Trigonal TlCuAgInCl6 from first principles

TlCuAgInCl6 was derived from TlCu2InCl6 (R-3) by replacing 50% of the Cu by Ag in an ordered pattern.

The geometry is from r2SCAN (our DFT code, 500 eV cutoff) under symmetry constraints. Single-point runs followed with the hybrid HSE06 (VASP). Values from PBEsol (our DFT code) follow a separate relaxation.

Computing times, on virtual CPUs of a shared AMD EPYC server
Method | k-points | One run
r2SCAN (our DFT code) | 5×5×5 | 96 s on 1 CPU
PBEsol (our DFT code) | 5×5×5 | 50 s on 1 CPU
mBJ (VASP) | 5×5×5 | not given
HSE06 (VASP) | 3×3×3 | not given
DD-RSH-CAM (VASP) | 3×3×3 | not given
One run is the wall time to compute the 10-atom cell from scratch, at fixed geometry with those k-points, plus any analysis of its bands, orbitals and charges, which differs between methods. One run of DD-RSH-CAM (VASP) leaves out the run for its permittivity.

An atom moved by 1.2 Å as the cell relaxed, so its bonds may not be those that it was built with. Spin-orbit coupling is left out of the properties listed below, though the crystal holds Tl.

The crystal is trigonal (R3). Its primitive cell in JSON:
{"lattice_angstrom": [[3.3594, 1.9396, 7.2264], [-3.3594, 1.9396, 7.2264], [0.0, -3.8791, 7.2264]], "species": ["Cl", "Cl", "Cl", "Cl", "Cl", "Cl", "Ag", "Cu", "In", "Tl"], "fractional": [[0.2621, 0.5414, 0.8798], [0.728, 0.4429, 0.1068], [0.5414, 0.8798, 0.2621], [0.4429, 0.1068, 0.728], [0.8798, 0.2621, 0.5414], [0.1068, 0.728, 0.4429], [0.8286, 0.8286, 0.8286], [0.2177, 0.2177, 0.2177], [0.4882, 0.4882, 0.4882], [0.0046, 0.0046, 0.0046]]}

At 0 K, r2SCAN finds no imaginary vibration at the zone centre.

Property | r2SCAN | HSE06 | PBEsol
Band gap (eV) | 1.81 | 3.06 | 1.47
Formation energy (eV/atom) | −1.030 | n/a | −0.834
Volume per atom (Å³) | 28.25 | n/a | 27.43
Mean static permittivity | 9.0 | n/a | 10.0

In r2SCAN the valence edge is mainly Cu d and Cl p. The hybrid DD-RSH-CAM in the program VASP disagrees on the band gap, giving 5.06 eV. LDA in the program GPAW disagrees on the volume per atom, giving 24.83 Å³.